Relaxed structures: LaPt2Zn2

Films of LaPt2Zn2 with (100) faces were cut to different thicknesses. Each has the bulk's composition, and bare surfaces. Indices refer to the conventional cell of the ordered crystal (I4/mmm). The in-plane lattice was held at the bulk's, and all atoms relaxed.

The (100) surface of LaPt2Zn2 (I4/mmm), 4.0 Å film, relaxed in r2SCAN:
10
Lattice="4.0484 0 0 0 11.8497 0 0 0 14.99" pbc="T T F"
Pt 2.024 1.351 6.545
Zn 0 2.894 6.545
Zn 0 8.956 6.545
Pt 2.024 10.499 6.545
La 2.024 5.925 6.87
La 0 0 8.12
Zn 2.024 3.031 8.445
Pt 0 4.574 8.445
Pt 0 7.276 8.445
Zn 2.024 8.818 8.445

The (100) surface of LaPt2Zn2 (I4/mmm), 4.0 Å film, relaxed in PBEsol:
10
Lattice="3.9774 0 0 0 11.9523 0 0 0 14.99" pbc="T T F"
Pt 1.989 1.343 6.548
Pt 1.989 10.609 6.548
Zn 0 2.919 6.57
Zn 0 9.033 6.57
La 1.989 5.976 6.882
La 0 0 8.108
Zn 1.989 3.057 8.42
Pt 0 4.633 8.442
Pt 0 7.319 8.442
Zn 1.989 8.895 8.42

The (100) surface of LaPt2Zn2 (I4/mmm), 6.0 Å film, relaxed in r2SCAN:
15
Lattice="4.0484 0 0 0 11.8497 0 0 0 16.98" pbc="T T F"
Pt 2.024 1.319 6.498
Zn 0 2.853 6.549
Zn 0 8.996 6.549
Pt 2.024 10.531 6.498
La 2.024 5.925 6.678
La 0 0 8.49
Zn 2.024 2.902 8.49
Pt 0 4.551 8.49
Pt 0 7.299 8.49
Zn 2.024 8.948 8.49
La 2.024 5.925 10.302
Zn 0 2.853 10.431
Zn 0 8.996 10.431
Pt 2.024 1.319 10.482
Pt 2.024 10.531 10.482

The (100) surface of LaPt2Zn2 (I4/mmm), 6.0 Å film, relaxed in PBEsol:
15
Lattice="3.9774 0 0 0 11.9523 0 0 0 16.98" pbc="T T F"
Pt 1.989 1.309 6.528
Pt 1.989 10.643 6.528
Zn 0 2.87 6.59
Zn 0 9.083 6.59
La 1.989 5.976 6.694
La 0 0 8.49
Zn 1.989 2.93 8.49
Pt 0 4.613 8.49
Pt 0 7.339 8.49
Zn 1.989 9.023 8.49
La 1.989 5.976 10.286
Zn 0 2.87 10.39
Zn 0 9.083 10.39
Pt 1.989 1.309 10.452
Pt 1.989 10.643 10.452

The (100) surface of LaPt2Zn2 (I4/mmm), 8.0 Å film, relaxed in r2SCAN:
20
Lattice="4.0484 0 0 0 11.8497 0 0 0 18.9701" pbc="T T F"
Pt 2.024 1.321 6.481
Zn 0 2.844 6.51
Zn 0 9.005 6.51
Pt 2.024 10.528 6.481
La 2.024 5.925 6.722
La 0 0 8.368
Pt 0 4.548 8.409
Pt 0 7.302 8.409
Zn 2.024 2.928 8.466
Zn 2.024 8.922 8.466
Zn 0 2.997 10.504
Zn 0 8.853 10.504
Pt 2.024 1.377 10.561
La 2.024 5.925 10.603
Pt 2.024 10.473 10.561
La 0 0 12.248
Zn 2.024 3.08 12.46
Pt 0 4.603 12.489
Pt 0 7.246 12.489
Zn 2.024 8.769 12.46

The (100) surface of LaPt2Zn2 (I4/mmm), 8.0 Å film, relaxed in PBEsol:
20
Lattice="3.9774 0 0 0 11.9523 0 0 0 18.9701" pbc="T T F"
Pt 1.989 1.313 6.521
Pt 1.989 10.639 6.521
Zn 0 2.862 6.579
Zn 0 9.09 6.579
La 1.989 5.976 6.759
La 0 0 8.38
Pt 0 4.614 8.432
Pt 0 7.338 8.432
Zn 1.989 2.955 8.481
Zn 1.989 8.997 8.481
Pt 1.989 1.362 10.538
Zn 0 3.021 10.489
Zn 0 8.931 10.489
Pt 1.989 10.591 10.538
La 1.989 5.976 10.59
La 0 0 12.212
Zn 1.989 3.114 12.391
Pt 0 4.663 12.449
Pt 0 7.29 12.449
Zn 1.989 8.839 12.391
